Tetragonal Hf3Ni2Cu from first principles

This crystal was modelled from Hf3Co2Cu (P4/mmm) by replacing Co by Ni.

How was it computed?
Our DFT code relaxed the cell in r2SCAN, with our DFT code's soft PAW datasets, plane waves to 500 eV, Gaussian smearing of 0.1 eV. A copy was also relaxed with the hybrid HSE06 (our DFT code) and PBEsol (our DFT code).

Computing times, on virtual CPUs of a shared AMD EPYC server
Method | k-points | One run
r2SCAN (our DFT code) | 13×13×4 | 59 s on 1 CPU
PBEsol (our DFT code) | 13×13×4 | 38 s on 1 CPU
LAK (VASP) | 13×13×4 | not given
MS-PBEl (VASP) | 13×13×4 | not given
HSE06 (our DFT code) | 11×11×3 | 39 s on 6 CPUs
One run is the wall time to compute the 6-atom cell from scratch, at fixed geometry with those k-points, plus any analysis of its bands, orbitals and charges, which differs between methods.

A machine-learned potential finds that this structure, once disturbed, distorts and gains at least 70 meV per atom. The properties listed below are for a state with no moment on Ni. HSE06 tends to make a metal's bands too wide and its moments too large, so a GGA is often nearer to measurement. The density of states is a broadened average over interpolated bands, and can be 20% or more from the value at the Fermi level itself.

Where are the atoms?
The crystal is tetragonal (P4/mmm). Its primitive cell in POSCAR format:
Hf3Ni2Cu
1.0
3.1867 0 0
0 3.1867 0
0 0 9.4918
Ni Cu Hf
2 1 3
Direct
0.5 0.5 0.1657
0.5 0.5 0.8343
0.5 0.5 0.5
0 0 0
0 0 0.3277
0 0 0.6723

What does the calculation predict?
Property | Method and value
Formation energy (eV/atom) | r2SCAN gives −0.286, HSE06 gives −0.238, PBEsol gives −0.314
Volume per atom (Å³) | r2SCAN gives 16.07, HSE06 gives 16.30, PBEsol gives 15.75
Bulk modulus (GPa) | HSE06 gives 146, PBEsol gives 157
Density of states at E_F (states/eV per atom) | r2SCAN gives 0.94, HSE06 gives 0.69, PBEsol gives 0.99
Shear modulus (GPa) | HSE06 gives 44, PBEsol gives 40
Debye temperature from elasticity (K) | HSE06 gives 251, PBEsol gives 239

It has no band gap in r2SCAN, and the states at the Fermi level are mainly Hf d and Ni d. It has none in HSE06 either.

What is known of its stability?
At 0 K, r2SCAN finds no imaginary vibration at the zone centre, though the machine-learned potential SevenNet-l3i5 finds it unstable, with imaginary vibration in a supercell of 24 atoms (down to 65i cm⁻¹).